Relaxed structures: InGe2SbS5

In a sheet of InGe2SbS5, every In atom was replaced by Ga, Y or Bi. Each began in the structure of InGe2SbS5, and the atoms and the in-plane lattice relaxed within its symmetry.

A sheet of GaGe2SbS5, unstable to distortion according to a learned potential, relaxed in r2SCAN:
9
Lattice="3.7553 0 0 -1.8776 3.2522 0 0 0 25.3239" pbc="T T F"
S 1.878 1.084 6.637
Ga 0 0 7.672
S 0 2.168 9.363
Ge 1.878 1.084 10.869
S 0 0 12.449
Ge 0 2.168 14.023
S 1.878 1.084 15.577
Sb 0 0 17.468
S 0 2.168 18.951

A sheet of YGe2SbS5, unstable to distortion according to a learned potential, relaxed in r2SCAN:
9
Lattice="3.9108 0 0 -1.9554 3.3869 0 0 0 25.6447" pbc="T T F"
S 1.955 1.129 6.501
Y 0 0 7.785
S 0 2.258 9.616
Ge 1.955 1.129 11.193
S 0 0 12.702
Ge 0 2.258 14.263
S 1.955 1.129 15.763
Sb 0 0 17.601
S 0 2.258 19.003

A sheet of YGe2SbS5, unstable to distortion according to a learned potential, relaxed in PBE:
9
Lattice="3.9284 0 0 -1.9642 3.4021 0 0 0 25.6447" pbc="T T F"
S 1.964 1.134 6.475
Y 0 0 7.758
S 0 2.268 9.586
Ge 1.964 1.134 11.173
S 0 0 12.697
Ge 0 2.268 14.272
S 1.964 1.134 15.786
Sb 0 0 17.633
S 0 2.268 19.048

A sheet of BiGe2SbS5, unstable to distortion according to a learned potential, relaxed in r2SCAN:
9
Lattice="3.9026 0 0 -1.9513 3.3798 0 0 0 25.7936" pbc="T T F"
S 1.951 1.127 6.324
Bi 0 0 7.817
S 0 2.253 9.764
Ge 1.951 1.127 11.28
S 0 0 12.818
Ge 0 2.253 14.367
S 1.951 1.127 15.877
Sb 0 0 17.715
S 0 2.253 19.124

A sheet of BiGe2SbS5, unstable to distortion according to a learned potential, relaxed in PBE:
9
Lattice="3.9282 0 0 -1.9641 3.4019 0 0 0 25.7936" pbc="T T F"
S 1.964 1.134 6.286
Bi 0 0 7.788
S 0 2.268 9.741
Ge 1.964 1.134 11.266
S 0 0 12.817
Ge 0 2.268 14.379
S 1.964 1.134 15.901
Sb 0 0 17.745
S 0 2.268 19.162

A sheet of BiGe2SbS5, held on the lattice of InGe2SbS5, relaxed in r2SCAN:
9
Lattice="3.845 0 0 -1.9225 3.3298 0 0 0 25.6953" pbc="T T F"
S 1.922 1.11 6.121
Bi 0 0 7.644
S 0 2.22 9.617
Ge 1.922 1.11 11.146
S 0 0 12.702
Ge 0 2.22 14.266
S 1.922 1.11 15.792
Sb 0 0 17.652
S 0 2.22 19.089

A sheet of BiGe2SbS5, held on the lattice of InGe2SbS5, relaxed in PBE:
9
Lattice="3.8729 0 0 -1.9365 3.3541 0 0 0 25.6953" pbc="T T F"
S 1.936 1.118 6.086
Bi 0 0 7.617
S 0 2.236 9.594
Ge 1.936 1.118 11.132
S 0 0 12.701
Ge 0 2.236 14.278
S 1.936 1.118 15.815
Sb 0 0 17.68
S 0 2.236 19.124
